Computed properties of MnFeGaAs (P21)

The starting structure is that of MnSi (P2_13), with Si replaced by equal parts of Ga and As and half of the Mn replaced by Fe in one ordered arrangement.

We optimised the atoms and lattice with plane-wave PBEsol, keeping the symmetry. For comparison we relaxed it with the machine-learned potential SevenNet-0.

Computing times, on virtual CPUs of a shared Intel Xeon (Granite Rapids) server
Method | k-points | One run
PBEsol | 8×8×8 | 64 s on 16 CPUs
SevenNet-0 | n/a | under 1 s on 1 CPU
One run is the wall time to compute the 8-atom cell from scratch, at fixed geometry with those k-points, plus any analysis of its bands, orbitals and charges, which differs between methods.

The density of states is a broadened average over interpolated bands, and can be 20% or more from the value at the Fermi level itself. The formation energy's elemental references include antiferromagnetic fcc Mn. The spins were started parallel, and another order may lie lower.

Monoclinic, P21 (No. 4), with a = 4.640 Å, b = 4.628 Å, c = 4.686 Å, β = 92.3°
Mn 2a (0.877, 0.361, 0.120)
Fe 2a (0.395, 0.635, 0.349)
Ga 2a (0.089, 0.345, 0.642)
As 2a (0.404, 0.159, 0.176)

Property | Method and value
Formation energy (eV/atom) | PBEsol gives −0.176, SevenNet-0 gives −0.142
Spin moment per atom (μB) | PBEsol gives 0.75
Volume per atom (Å³) | PBEsol gives 12.57, SevenNet-0 gives 13.32
Bulk modulus (GPa) | SevenNet-0 gives 99
Density of states at E_F (states/eV per atom) | PBEsol gives 0.66

It has no band gap in PBEsol, and the states at the Fermi level are mainly Fe d and Mn d.

At 0 K, SevenNet-0 finds a vibration that is very soft or unstable.